Relaxed structures: Gd2Cl3

One point defect at a time was put into Gd2Cl3: Gd vacancy (5-fold site); Gd interstitial. The perfect cell has 30 atoms. Its lattice was held, and the atoms relaxed.

Gd2Cl3 (C2/m), spin-polarized, relaxed in PBEsol:
{"group": "C2/m", "cell": {"a": 15.078, "b": 3.884, "c": 10.184, "beta": 117.56}, "sites": [["Cl", "4i", 0.0485, 0.5, 0.2365], ["Cl", "4i", 0.1565, 0, 0.0055], ["Cl", "4i", 0.2303, 0.5, 0.6191], ["Gd", "4i", 0.0912, 0, 0.4484], ["Gd", "4i", 0.14, 0.5, 0.7956]]}

Gd2Cl3 (C2/m), spin-polarized, relaxed in r2SCAN:
{"group": "C2/m", "cell": {"a": 15.309, "b": 3.923, "c": 10.266, "beta": 117.79}, "sites": [["Cl", "4i", 0.0484, 0.5, 0.2362], ["Cl", "4i", 0.1582, 0, 0.0075], ["Cl", "4i", 0.2292, 0.5, 0.618], ["Gd", "4i", 0.0896, 0, 0.4494], ["Gd", "4i", 0.1382, 0.5, 0.7936]]}

A neutral Gd vacancy (5-fold site) in Gd2Cl3 (C2/m), 30-atom cell, spin-polarized, relaxed in PBEsol:
29
Lattice="-7.5388 -5.8253 0.0185 -7.5388 5.8253 0.0185 4.6897 0 -9.0397" pbc="T T T"
Cl -0.561 -1.907 -8.963
Cl -0.561 1.907 -8.963
Gd -5.912 -3.862 -7.225
Gd -5.912 3.862 -7.225
Cl -3.22 -3.867 -6.872
Cl -3.22 3.867 -6.872
Cl -3.382 0 -6.794
Cl -0.533 -1.959 -5.591
Cl -8.051 0 -5.557
Cl -0.533 1.959 -5.591
Gd -3.571 -1.915 -4.98
Gd -11.016 0 -4.965
Gd -3.571 1.915 -4.98
Gd 0.766 0 -4.07
Gd -6.855 -1.917 -4.003
Gd -6.855 1.917 -4.003
Cl -9.827 -1.972 -3.417
Cl -2.276 0 -3.404
Cl -9.827 1.972 -3.417
Cl -7.157 -3.875 -2.146
Cl -7.175 0 -2.077
Cl -7.157 3.875 -2.146
Gd -4.446 -3.896 -1.75
Gd -4.477 0 -1.808
Gd -4.446 3.896 -1.75
Cl -9.864 -2.143 -0.098
Cl -12.754 0 -0.057
Cl -9.864 2.143 -0.098
Cl -2.331 0 -0.013

A neutral Gd vacancy (5-fold site) in Gd2Cl3 (C2/m), 30-atom cell, spin-polarized, relaxed in r2SCAN:
29
Lattice="-7.6545 -5.8848 0.0199 -7.6545 5.8848 0.0199 4.7633 0 -9.0939" pbc="T T T"
Cl -0.56 -1.923 -8.994
Cl -0.56 1.923 -8.994
Gd -5.987 -3.92 -7.251
Gd -5.987 3.92 -7.251
Cl -3.269 -3.913 -6.926
Cl -3.269 3.913 -6.926
Cl -3.526 0 -6.807
Cl -0.531 -1.977 -5.622
Cl -8.084 0 -5.577
Cl -0.531 1.977 -5.622
Gd -3.647 -1.971 -4.996
Gd -11.231 0 -4.977
Gd -3.647 1.971 -4.996
Gd 0.853 0 -4.115
Gd -6.941 -1.973 -4.014
Gd -6.941 1.973 -4.014
Cl -9.971 -1.986 -3.453
Cl -2.355 0 -3.45
Cl -9.971 1.986 -3.453
Cl -7.271 -3.937 -2.151
Cl -7.271 3.937 -2.151
Cl -7.271 0 -2.103
Gd -4.528 -3.955 -1.785
Gd -4.551 0 -1.802
Gd -4.528 3.955 -1.785
Cl -10.034 -2.187 -0.114
Cl -10.034 2.187 -0.114
Cl -12.926 0 -0.033
Cl -2.372 0 -0.034

A neutral Gd interstitial in Gd2Cl3 (C2/m), 30-atom cell, spin-polarized, relaxed in PBEsol:
31
Lattice="-7.5388 -5.8253 0.0185 -7.5388 5.8253 0.0185 4.6897 0 -9.0397" pbc="T T T"
Cl -0.549 -1.746 -9.003
Cl -8.088 -0.196 -8.984
Cl -0.531 1.942 -8.988
Cl -5.562 1.942 -8.837
Gd -8.065 1.942 -7.394
Gd -5.958 -3.884 -7.131
Gd -5.796 -0.289 -7.101
Gd -5.796 4.172 -7.101
Cl -3.224 -3.884 -6.911
Cl -3.136 0.016 -6.903
Cl -3.136 3.868 -6.903
Cl -0.548 -1.861 -5.597
Cl -8.086 -0.081 -5.579
Cl -0.582 1.942 -5.537
Gd -3.528 -1.938 -4.953
Gd -3.528 1.942 -5.001
Gd -11.067 -0.004 -4.934
Gd -6.824 1.942 -4.053
Gd -6.796 -1.956 -4.002
Gd 0.743 0.014 -4.02
Cl -9.788 -1.963 -3.418
Cl -2.249 0.022 -3.436
Cl -9.765 1.942 -3.378
Cl -7.154 0.016 -2.134
Cl -7.154 3.867 -2.134
Cl -7.163 -3.884 -2.046
Gd -4.496 -3.884 -1.907
Gd -4.445 0.058 -1.874
Gd -4.445 3.825 -1.874
Cl -9.808 -2.053 -0.092
Cl -2.27 0.112 -0.111

A neutral Gd interstitial in Gd2Cl3 (C2/m), 30-atom cell, spin-polarized, relaxed in r2SCAN:
31
Lattice="-7.6545 -5.8848 0.0199 -7.6545 5.8848 0.0199 4.7633 0 -9.0939" pbc="T T T"
Cl -0.547 -1.639 -9.003
Cl -8.202 -0.322 -8.983
Cl -5.577 1.962 -9.016
Cl -0.516 1.962 -9.04
Gd -8.253 1.962 -7.572
Gd -6.043 -3.923 -7.18
Gd -5.849 -0.143 -7.085
Gd -5.849 4.066 -7.085
Cl -3.291 -3.923 -6.914
Cl -3.148 -0.011 -6.917
Cl -3.148 3.935 -6.917
Cl -0.61 -1.876 -5.611
Cl -8.265 -0.085 -5.591
Cl -0.565 1.962 -5.576
Gd -3.544 1.962 -5.02
Gd -3.641 -1.957 -4.937
Gd -11.296 -0.004 -4.917
Gd -6.832 1.962 -4.175
Gd 0.781 0.012 -4.06
Gd -6.873 -1.974 -4.04
Cl -9.931 -1.966 -3.42
Cl -2.277 0.005 -3.44
Cl -9.951 1.962 -3.41
Cl -7.244 0.053 -2.191
Cl -7.244 3.87 -2.191
Cl -7.304 -3.923 -2.058
Gd -4.621 -3.923 -1.905
Gd -4.516 0.063 -1.912
Gd -4.516 3.861 -1.912
Cl -9.99 -2.03 -0.053
Cl -2.336 0.069 -0.072
